Relaxed structures: InTe

In InTe, one In atom in 16 was replaced by Ca, Hf or Ir. All runs used one cell of 32 atoms, in which the atoms and the lattice relaxed.

Ca substituting for In in InTe (Fm-3m), 1 in 16, relaxed in r2SCAN (VASP):
{"group": "Im-3m", "cell": {"a": 12.497}, "sites": [["Ca", "2a", 0, 0, 0], ["In", "6b", 0, 0, 0.5], ["In", "24h", 0, 0.2504, 0.2504], ["Te", "8c", 0.25, 0.25, 0.25], ["Te", "12d", 0, 0.25, 0.5], ["Te", "12e", 0, 0, 0.2508]]}

Ca substituting for In in InTe (Fm-3m), 1 in 16, relaxed in PBEsol (VASP):
{"group": "Im-3m", "cell": {"a": 12.349}, "sites": [["Ca", "2a", 0, 0, 0], ["In", "6b", 0, 0, 0.5], ["In", "24h", 0, 0.2504, 0.2504], ["Te", "8c", 0.25, 0.25, 0.25], ["Te", "12d", 0, 0.25, 0.5], ["Te", "12e", 0, 0, 0.2511]]}

Hf substituting for In in InTe (Fm-3m), 1 in 16, relaxed in r2SCAN (VASP):
{"group": "Im-3m", "cell": {"a": 12.503}, "sites": [["Hf", "2a", 0, 0, 0], ["In", "6b", 0, 0, 0.5], ["In", "24h", 0, 0.2515, 0.2515], ["Te", "8c", 0.25, 0.25, 0.25], ["Te", "12d", 0, 0.25, 0.5], ["Te", "12e", 0, 0, 0.233]]}

Hf substituting for In in InTe (Fm-3m), 1 in 16, relaxed in PBEsol (VASP):
{"group": "Im-3m", "cell": {"a": 12.351}, "sites": [["Hf", "2a", 0, 0, 0], ["In", "6b", 0, 0, 0.5], ["In", "24h", 0, 0.2513, 0.2513], ["Te", "8c", 0.25, 0.25, 0.25], ["Te", "12d", 0, 0.25, 0.5], ["Te", "12e", 0, 0, 0.2339]]}

Ir substituting for In in InTe (Fm-3m), 1 in 16, relaxed in r2SCAN (VASP):
{"group": "Im-3m", "cell": {"a": 12.4}, "sites": [["In", "6b", 0, 0, 0.5], ["In", "24h", 0, 0.2491, 0.2491], ["Ir", "2a", 0, 0, 0], ["Te", "8c", 0.25, 0.25, 0.25], ["Te", "12d", 0, 0.25, 0.5], ["Te", "12e", 0, 0, 0.2206]]}

Ir substituting for In in InTe (Fm-3m), 1 in 16, relaxed in PBEsol (VASP):
{"group": "Im-3m", "cell": {"a": 12.257}, "sites": [["In", "6b", 0, 0, 0.5], ["In", "24h", 0, 0.2493, 0.2493], ["Ir", "2a", 0, 0, 0], ["Te", "8c", 0.25, 0.25, 0.25], ["Te", "12d", 0, 0.25, 0.5], ["Te", "12e", 0, 0, 0.2207]]}
